Crystal record: YVS6 (Pm)

The starting structure is that of HfS3 (P2_1/m), with Hf replaced by equal parts of Y and V in one ordered arrangement.

rev-vdW-DF2: plane-wave DFT (Quantum ESPRESSO), gave the structure

Computing times, on virtual CPUs of a shared Intel Xeon server
Method | k-points | One run
rev-vdW-DF2 (Quantum ESPRESSO) | 8×11×4 | 4.1 min on 16 CPUs
r2SCAN (VASP) | 8×11×4 | not given
One run is the wall time to compute the 8-atom cell from scratch, at fixed geometry with those k-points, plus any analysis of its bands, orbitals and charges, which differs between methods.

The formation energy's elemental references include the S8 molecule. The density of states is a broadened average over interpolated bands, and can be 20% or more from the value at the Fermi level itself. The k-mesh alone can make changes of about 3% in the density of states, so its trend here is hardly resolved.

Formation energy (eV/atom): rev-vdW-DF2 gives −1.031
Volume per atom (Å³): rev-vdW-DF2 gives 19.90
Density of states at E_F (states/eV per atom): rev-vdW-DF2 gives 0.31

It has no band gap in rev-vdW-DF2, and the states at the Fermi level are mainly S p and V d.

data_YVS6
_symmetry_space_group_name_H-M 'Pm'
_symmetry_Int_Tables_number 6
_cell_length_a 5.083
_cell_length_b 3.42
_cell_length_c 9.216
_cell_angle_alpha 90
_cell_angle_beta 96.52
_cell_angle_gamma 90
loop_
_atom_site_label
_atom_site_fract_x
_atom_site_fract_y
_atom_site_fract_z
S1 0.8523 0.5 0.1318
S2 0.1276 0 0.8236
S3 0.2523 0 0.4749
S4 0.7757 0.5 0.5788
S5 0.5241 0 0.8184
S6 0.4517 0.5 0.158
V1 0.2894 0.5 0.6617
Y1 0.7269 0 0.3529